Relaxed structures: SeO2

Shear strain was applied to SeO2 between [100] and [001]. The strain is the decrease of the right angle between them, in hundredths of a radian. Only the atoms relaxed in the strained cells.

SeO2 (P212121), relaxed in HSE06+D3 (VASP):
{"group": "P2_12_12_1", "cell": {"a": 4.328, "b": 5.225, "c": 8.029}, "sites": [["O", "4a", 0.1786, 0.2062, 0.219], ["O", "4a", 0.2314, 0.6471, 0.0346], ["Se", "4a", 0.1544, 0.0809, 0.4024]]}

SeO2 (P212121), relaxed in rev-vdW-DF2 (VASP):
{"group": "P2_12_12_1", "cell": {"a": 4.277, "b": 5.116, "c": 7.948}, "sites": [["O", "4a", 0.1874, 0.1981, 0.2097], ["O", "4a", 0.2372, 0.638, 0.0355], ["Se", "4a", 0.1623, 0.0667, 0.3997]]}

SeO2 (P212121), relaxed in r2SCAN+D3(BJ) (VASP):
{"group": "P2_12_12_1", "cell": {"a": 4.284, "b": 5.015, "c": 8.012}, "sites": [["O", "4a", 0.192, 0.1988, 0.2162], ["O", "4a", 0.2254, 0.6396, 0.0339], ["Se", "4a", 0.1669, 0.0679, 0.402]]}

SeO2 (P212121), +1.2% shear strain between [100] and [001], relaxed in HSE06+D3 (VASP):
{"group": "P2_1", "cell": {"a": 4.328, "b": 5.225, "c": 8.03, "beta": 90.69}, "sites": [["O", "2a", 0.1833, 0.2938, 0.0308], ["O", "2a", 0.2303, 0.8531, 0.2159], ["O", "2a", 0.2684, 0.1473, 0.7151], ["O", "2a", 0.3253, 0.7061, 0.5311], ["Se", "2a", 0.1565, 0.419, 0.8474], ["Se", "2a", 0.3469, 0.5807, 0.3477]]}

SeO2 (P212121), +1.2% shear strain between [100] and [001], relaxed in rev-vdW-DF2 (VASP):
{"group": "P2_1", "cell": {"a": 4.277, "b": 5.116, "c": 7.948, "beta": 90.69}, "sites": [["O", "2a", 0.1918, 0.3019, 0.0401], ["O", "2a", 0.2364, 0.8622, 0.2149], ["O", "2a", 0.2623, 0.1383, 0.714], ["O", "2a", 0.3165, 0.698, 0.5404], ["Se", "2a", 0.1643, 0.4331, 0.8502], ["Se", "2a", 0.3392, 0.5665, 0.3504]]}

SeO2 (P212121), +1.2% shear strain between [100] and [001], relaxed in r2SCAN+D3(BJ) (VASP):
{"group": "P2_1", "cell": {"a": 4.285, "b": 5.015, "c": 8.011, "beta": 90.69}, "sites": [["O", "2a", 0.1962, 0.3011, 0.0336], ["O", "2a", 0.2246, 0.8607, 0.2166], ["O", "2a", 0.2742, 0.14, 0.7155], ["O", "2a", 0.3118, 0.6985, 0.534], ["Se", "2a", 0.1688, 0.432, 0.8478], ["Se", "2a", 0.3346, 0.5677, 0.3481]]}

SeO2 (P212121), +2.4% shear strain between [100] and [001], relaxed in HSE06+D3 (VASP):
{"group": "P2_1", "cell": {"a": 4.328, "b": 5.225, "c": 8.031, "beta": 91.38}, "sites": [["O", "2a", 0.1885, 0.2939, 0.0306], ["O", "2a", 0.2288, 0.8534, 0.2164], ["O", "2a", 0.2686, 0.1476, 0.7146], ["O", "2a", 0.3288, 0.7057, 0.5313], ["Se", "2a", 0.1592, 0.4189, 0.8472], ["Se", "2a", 0.3477, 0.5805, 0.3478]]}

SeO2 (P212121), +2.4% shear strain between [100] and [001], relaxed in rev-vdW-DF2 (VASP):
{"group": "P2_1", "cell": {"a": 4.277, "b": 5.116, "c": 7.949, "beta": 91.38}, "sites": [["O", "2a", 0.1963, 0.302, 0.0401], ["O", "2a", 0.2352, 0.8624, 0.2152], ["O", "2a", 0.2623, 0.1384, 0.7136], ["O", "2a", 0.3199, 0.6978, 0.5404], ["Se", "2a", 0.1667, 0.433, 0.8501], ["Se", "2a", 0.3402, 0.5664, 0.3504]]}

SeO2 (P212121), +2.4% shear strain between [100] and [001], relaxed in r2SCAN+D3(BJ) (VASP):
{"group": "P2_1", "cell": {"a": 4.285, "b": 5.015, "c": 8.012, "beta": 91.38}, "sites": [["O", "2a", 0.2012, 0.3008, 0.0334], ["O", "2a", 0.2233, 0.8609, 0.2171], ["O", "2a", 0.2742, 0.1405, 0.7149], ["O", "2a", 0.3151, 0.6983, 0.5342], ["Se", "2a", 0.1714, 0.4318, 0.8476], ["Se", "2a", 0.3356, 0.5676, 0.3482]]}

SeO2 (P212121), +3.6% shear strain between [100] and [001], relaxed in HSE06+D3 (VASP):
{"group": "P2_1", "cell": {"a": 4.329, "b": 5.225, "c": 8.032, "beta": 92.06}, "sites": [["O", "2a", 0.1949, 0.2945, 0.0304], ["O", "2a", 0.2264, 0.8537, 0.2171], ["O", "2a", 0.2698, 0.1476, 0.7145], ["O", "2a", 0.3315, 0.705, 0.5314], ["Se", "2a", 0.1631, 0.4191, 0.8468], ["Se", "2a", 0.3474, 0.5801, 0.3477]]}

SeO2 (P212121), +3.6% shear strain between [100] and [001], relaxed in rev-vdW-DF2 (VASP):
{"group": "P2_1", "cell": {"a": 4.278, "b": 5.116, "c": 7.949, "beta": 92.06}, "sites": [["O", "2a", 0.2015, 0.3021, 0.04], ["O", "2a", 0.2335, 0.8626, 0.2156], ["O", "2a", 0.2626, 0.1387, 0.7132], ["O", "2a", 0.323, 0.6976, 0.5405], ["Se", "2a", 0.1695, 0.4328, 0.8499], ["Se", "2a", 0.3408, 0.5662, 0.3504]]}

SeO2 (P212121), +3.6% shear strain between [100] and [001], relaxed in r2SCAN+D3(BJ) (VASP):
{"group": "P2_1", "cell": {"a": 4.285, "b": 5.015, "c": 8.012, "beta": 92.06}, "sites": [["O", "2a", 0.2065, 0.3008, 0.0331], ["O", "2a", 0.2217, 0.8612, 0.2175], ["O", "2a", 0.2745, 0.1409, 0.7142], ["O", "2a", 0.3181, 0.6979, 0.5344], ["Se", "2a", 0.1743, 0.4317, 0.8473], ["Se", "2a", 0.3362, 0.5675, 0.3483]]}
